Tetragonal Cd2BeS2Te from first principles

This crystal was modelled from Cd2HgS2Te (I-4m2; itself made from CdS by substitution) by replacing Hg by Be.

Method
Our DFT code relaxed the cell in HSE06, with our DFT code's soft PAW datasets, plane waves to 420 eV, Gaussian smearing of 0.02 eV. A copy was also relaxed with r2SCAN (our DFT code) and the machine-learned potential SevenNet-l3i5.

Computing times, on virtual CPUs of a shared AMD EPYC server
Method | k-points | One run
HSE06 (our DFT code) | 6×6×6 | 69 s on 4 CPUs
r2SCAN (our DFT code) | 6×6×6 | 46 s on 1 CPU
r2SCAN+rVV10 (our DFT code) | 6×6×6 | 32 s on 1 CPU
DD-PBE0 (VASP) | 4×4×4 | not given
SevenNet-l3i5 | n/a | under 1 s on 1 CPU
One run is the wall time to compute the 6-atom cell from scratch, at fixed geometry with those k-points, plus any analysis of its bands, orbitals and charges, which differs between methods. One run of DD-PBE0 (VASP) leaves out the run for its permittivity.

Spin-orbit coupling is left out of the properties listed below, though the crystal holds Te. The formation energy's elemental references include the S8 molecule.

Structure
{"space_group": "I-4m2 (No. 119)", "abc_angstrom": [4.021, 4.021, 17.812], "angles": [90, 90, 90], "sites": [["S", "4f", 0.5, 0, 0.056], ["Cd", "4e", 0, 0, 0.3568], ["Te", "2c", 0, 0.5, 0.25], ["Be", "2a", 0, 0, 0]]}

Be has 4 S at 2.24 Å; Cd has 2 S at 2.54 and 2 Te at 2.77 Å.

Properties
Property | HSE06 | r2SCAN | SevenNet-l3i5
Band gap (eV) | 1.44 | 1.07 | n/a
Formation energy (eV/atom) | −0.668 | −0.695 | −0.567
Volume per atom (Å³) | 23.99 | 24.04 | 24.68
Harmonic-mean electron mass (m_e) | n/a | 0.172 | n/a
Harmonic-mean hole mass (m_e) | n/a | 0.48 | n/a
Highest TO phonon at Γ (cm⁻¹) | 484 | 474 | 494

In HSE06 the gap is indirect. All-electron PBEsol in the program FLEUR disagrees on the band gap, giving 0.51 eV. AK13 in the program VASP disagrees on the band gap, giving 1.99 eV.

Stability
At 0 K, HSE06 finds no imaginary vibration at the zone centre, though SevenNet-l3i5 finds almost no stiffness against one strain.